Relaxed structures: Mg5ZnO6

In Mg5ZnO6, one O atom in 12 (next to 6 Mg) was replaced by N, F or P. All runs used one cell of 24 atoms, in which the atoms and the lattice relaxed.

Mg5ZnO6 (C2/m), relaxed in PBE (VASP):
{"group": "C2/m", "cell": {"a": 15.657, "b": 3.016, "c": 5.219, "beta": 109.46}, "sites": [["Mg", "2b", 0, 0.5, 0], ["Mg", "4i", 0.1662, 0.5, 0.4996], ["Mg", "4i", 0.1678, 0, 0.0012], ["O", "4i", 0.0844, 0, 0.2465], ["O", "4i", 0.0858, 0.5, 0.757], ["O", "4i", 0.2496, 0, 0.749], ["Zn", "2c", 0, 0, 0.5]]}

N substituting for O (next to 6 Mg) in Mg5ZnO6 (C2/m), 1 in 12, spin-polarized, relaxed in PBE (VASP):
24
Lattice="-1.743 -3.0233 4.931 1.745 -3.0125 -4.9237 6.1564 1.501 4.9442" pbc="T T T"
Zn 0.881 -3.011 -2.461
N 4.381 -3.018 -1.214
Mg 2.885 -1.506 -0.829
O 1.443 -3.016 -0.372
O 6.448 -1.505 0.413
Mg 5.01 -3.029 0.85
O 3.521 -1.511 1.243
Mg 2.043 0.006 1.644
Mg 2.072 -3.019 1.658
O 0.625 -4.513 2.041
O 0.616 -1.52 2.04
Zn -0.868 -3.025 2.458
O 5.525 -3.027 2.905
O 5.552 -0.007 2.893
Mg 4.117 -4.536 3.301
Mg 4.122 -1.517 3.305
O 2.636 -3.023 3.71
Mg 1.147 -1.51 4.108
O -0.277 -3.022 4.553
Mg 6.152 -0.011 4.947
Mg 6.155 -3.023 4.954
O 4.698 -1.529 5.338
Mg 3.237 -3.028 5.764
O 1.778 -1.517 6.17

F substituting for O (next to 6 Mg) in Mg5ZnO6 (C2/m), 1 in 12, relaxed in PBE (VASP):
24
Lattice="-1.771 -3.054 4.9903 1.7733 -3.0567 -4.9912 6.1706 1.5261 4.9799" pbc="T T T"
Zn 0.924 -3.034 -2.495
F 4.378 -3.058 -1.238
Mg 2.855 -1.468 -0.835
O 1.509 -3.055 -0.378
Mg -0.003 -4.576 0.015
O 6.429 -1.541 0.35
Mg 5.064 -3.054 0.928
O 3.545 -1.533 1.229
Mg 2.054 -0.007 1.578
Mg 2.083 -3.053 1.663
O 0.724 -4.607 2.077
O 0.695 -1.508 2.082
O 5.543 -3.052 2.937
O 5.434 -0.001 2.934
Mg 4.17 -4.52 3.301
Mg 4.168 -1.591 3.298
O 2.63 -3.055 3.742
Mg 1.08 -1.589 4.151
O -0.315 -3.057 4.612
Mg 6.141 -0.006 4.973
O 4.662 -1.513 5.332
Mg 3.235 -3.056 5.826
O 1.78 -1.52 6.218
Zn 5.29 -1.56 7.448

P substituting for O (next to 6 Mg) in Mg5ZnO6 (C2/m), 1 in 12, spin-polarized, relaxed in PBE (VASP):
24
Lattice="-1.7772 -3.0685 5.0497 1.7895 -3.1 -5.0647 6.3239 1.542 5.0911" pbc="T T T"
Zn 0.969 -3.049 -2.539
P 4.491 -3.101 -1.218
Mg 2.833 -1.46 -0.84
O 1.415 -3.089 -0.391
O 6.676 -1.522 0.471
Mg 5.242 -3.071 1.02
O 3.619 -1.539 1.292
Mg 2.053 -0.007 1.57
Mg 2.186 -3.095 1.704
O 0.646 -4.585 2.057
O 0.562 -1.589 2.063
O 5.716 -3.084 3.006
O 5.781 0.011 2.973
Mg 4.384 -4.557 3.374
Mg 4.361 -1.615 3.36
O 2.702 -3.082 3.8
Mg 1.014 -1.619 4.176
O -0.312 -3.078 4.672
Mg 6.311 -3.059 5.124
Mg 6.282 -0.027 5.09
O 4.843 -1.573 5.492
Mg 3.286 -3.064 5.876
O 1.842 -1.533 6.354
Zn 5.458 -1.588 7.518
